Monoclinic CdZn2Te3 from first principles

The starting structure is a calculated one from the Alexandria database (agm005849620).

We optimised the atoms and lattice with plane-wave r2SCAN in our DFT code, keeping the symmetry. We then ran the hybrid HSE06 (our DFT code) on the result. For comparison we relaxed it with PBEsol (our DFT code).

Computing times, on virtual CPUs of a shared AMD EPYC server
Method | k-points | One run
r2SCAN (our DFT code) | 4×4×3 | 2.2 min on 1 CPU
PBEsol (our DFT code) | 4×4×3 | 72 s on 1 CPU
MN15-L (VASP) | 4×4×3 | not given
GLLB-SC (GPAW) | 4×4×3 | not given
HSE06 (our DFT code) | 2×2×2 | 76 s on 1 CPU
DD-RSH-CAM (our DFT code) | 2×2×2 | 97 s on 1 CPU
One run is the wall time to compute the 12-atom cell from scratch, at fixed geometry with those k-points, plus any analysis of its bands, orbitals and charges, which differs between methods. One run of DD-RSH-CAM (our DFT code) leaves out the run for its permittivity.

Spin-orbit coupling is left out of the properties listed below, though the crystal holds Te.

Property | r2SCAN | HSE06 | PBEsol
Band gap (eV) | 1.52 | 1.96 | 0.99
Formation energy (eV/atom) | −0.559 | n/a | −0.390
Volume per atom (Å³) | 30.63 | n/a | 29.83
Mean static permittivity | 10.7 | n/a | n/a
Bulk modulus (GPa) | n/a | n/a | 47
Harmonic-mean electron mass (m_e) | 0.103 | n/a | 0.073

In r2SCAN the gap is direct; the valence edge is mainly Te p; the conduction edge is mainly Zn s and Te s.

A sample of this composition has been made, with a cell that fits F-43m (Kosyak et al., 2016).

At 0 K, r2SCAN finds no imaginary vibration at the zone centre.

The crystal is monoclinic (Cc). Its primitive cell in POSCAR format:
CdZn2Te3
1.0
-3.8297 -6.6495 -0.0015
-3.8297 6.6495 -0.0015
2.521 0 -7.2162
Zn Cd Te
4 2 6
Direct
0.5836 0.4174 0.001
0.4174 0.5836 0.501
0.747 0.255 0.5018
0.255 0.747 0.0018
0.9139 0.086 0.9996
0.086 0.9139 0.4996
0.6911 0.5275 0.3692
0.5275 0.6911 0.8692
0.8733 0.3927 0.8709
0.3927 0.8733 0.3709
0.0434 0.2282 0.3896
0.2282 0.0434 0.8896

Zn has 4 Te at 2.64 to 2.67 Å; Cd has 4 Te at 2.82 to 2.83 Å.